Relaxed structures: WMoB4

One point defect at a time was put into WMoB4: B vacancy (site 3 of 4); B vacancy (site 4 of 4); Mo vacancy. The perfect cell has 48 atoms. Its lattice was held, and the atoms relaxed.

WMoB4 (P-3m1), relaxed in PBEsol (GPAW):
{"group": "P-3m1", "cell": {"a": 3.0, "c": 13.913}, "sites": [["B", "2c", 0, 0, 0.2502], ["B", "2d", "1/3", "2/3", 0.0232], ["B", "2d", "1/3", "2/3", 0.2503], ["B", "2d", "1/3", "2/3", 0.4771], ["Mo", "2d", "1/3", "2/3", 0.6359], ["W", "2d", "1/3", "2/3", 0.864]]}

A neutral B vacancy (site 3 of 4) in WMoB4 (P-3m1), 48-atom cell, relaxed in PBEsol (GPAW):
{"group": "P3m1", "cell": {"a": 5.999, "c": 13.913}, "sites": [["B", "1a", 0, 0, 0.5228], ["B", "1a", 0, 0, 0.7535], ["B", "1b", "1/3", "2/3", 0.2503], ["B", "1b", "1/3", "2/3", 0.7537], ["B", "1c", "2/3", "1/3", 0.0238], ["B", "1c", "2/3", "1/3", 0.2511], ["B", "1c", "2/3", "1/3", 0.4772], ["B", "3d", 0.0006, 0.5003, 0.5228], ["B", "3d", 0.1665, 0.3329, 0.4772], ["B", "3d", 0.1667, 0.3333, 0.2501], ["B", "3d", 0.1671, 0.3342, 0.0235], ["B", "3d", 0.3329, 0.1665, 0.2488], ["B", "3d", 0.3333, 0.1667, 0.7508], ["B", "3d", 0.5002, 0.0004, 0.7485], ["B", "3d", 0.5003, 0.0006, 0.9768], ["Mo", "1a", 0, 0, 0.3633], ["Mo", "1c", "2/3", "1/3", 0.6361], ["Mo", "3d", 0.0002, 0.5001, 0.3638], ["Mo", "3d", 0.1667, 0.3334, 0.6362], ["W", "1a", 0, 0, 0.1365], ["W", "1c", "2/3", "1/3", 0.8646], ["W", "3d", 0.0018, 0.5009, 0.1358], ["W", "3d", 0.1699, 0.3398, 0.8626]]}

A neutral B vacancy (site 4 of 4) in WMoB4 (P-3m1), 48-atom cell, relaxed in PBEsol (GPAW):
{"group": "P3m1", "cell": {"a": 5.999, "c": 13.913}, "sites": [["B", "1a", 0, 0, 0.0249], ["B", "1a", 0, 0, 0.4749], ["B", "1b", "1/3", "2/3", 0.5219], ["B", "1b", "1/3", "2/3", 0.7497], ["B", "1b", "1/3", "2/3", 0.9776], ["B", "1c", "2/3", "1/3", 0.2503], ["B", "1c", "2/3", "1/3", 0.7496], ["B", "3d", 0, 0.5, 0.0242], ["B", "3d", 0.0026, 0.5013, 0.2506], ["B", "3d", 0.1588, 0.3177, 0.2502], ["B", "3d", 0.1667, 0.3334, 0.7498], ["B", "3d", 0.3328, 0.1664, 0.5216], ["B", "3d", 0.3328, 0.1664, 0.978], ["B", "3d", 0.3331, 0.1666, 0.7495], ["B", "3d", 0.5, 0.0001, 0.476], ["Mo", "1a", 0, 0, 0.6356], ["Mo", "1b", "1/3", "2/3", 0.3631], ["Mo", "3d", 0.0004, 0.5002, 0.6357], ["Mo", "3d", 0.3306, 0.1653, 0.362], ["W", "1a", 0, 0, 0.8641], ["W", "1b", "1/3", "2/3", 0.1369], ["W", "3d", 0.0001, 0.5001, 0.8643], ["W", "3d", 0.3295, 0.1647, 0.1382]]}

A neutral Mo vacancy in WMoB4 (P-3m1), 48-atom cell, relaxed in PBEsol (GPAW):
{"group": "P3m1", "cell": {"a": 5.999, "c": 13.913}, "sites": [["B", "1a", 0, 0, 0.0216], ["B", "1a", 0, 0, 0.2492], ["B", "1a", 0, 0, 0.4814], ["B", "1b", "1/3", "2/3", 0.5258], ["B", "1b", "1/3", "2/3", 0.7502], ["B", "1b", "1/3", "2/3", 0.9768], ["B", "1c", "2/3", "1/3", 0.251], ["B", "1c", "2/3", "1/3", 0.7491], ["B", "3d", 0, 0.5, 0.0227], ["B", "3d", 0.0001, 0.5, 0.4797], ["B", "3d", 0.1629, 0.3259, 0.7447], ["B", "3d", 0.1665, 0.333, 0.2507], ["B", "3d", 0.3291, 0.1645, 0.7463], ["B", "3d", 0.3328, 0.1664, 0.5226], ["B", "3d", 0.3337, 0.1669, 0.9758], ["B", "3d", 0.5002, 0.0004, 0.2518], ["Mo", "1b", "1/3", "2/3", 0.3659], ["Mo", "3d", 0.0014, 0.5007, 0.6393], ["Mo", "3d", 0.329, 0.1645, 0.3656], ["W", "1a", 0, 0, 0.86], ["W", "1b", "1/3", "2/3", 0.1365], ["W", "3d", 0.3342, 0.1671, 0.1363], ["W", "3d", 0.5018, 0.0036, 0.8635]]}
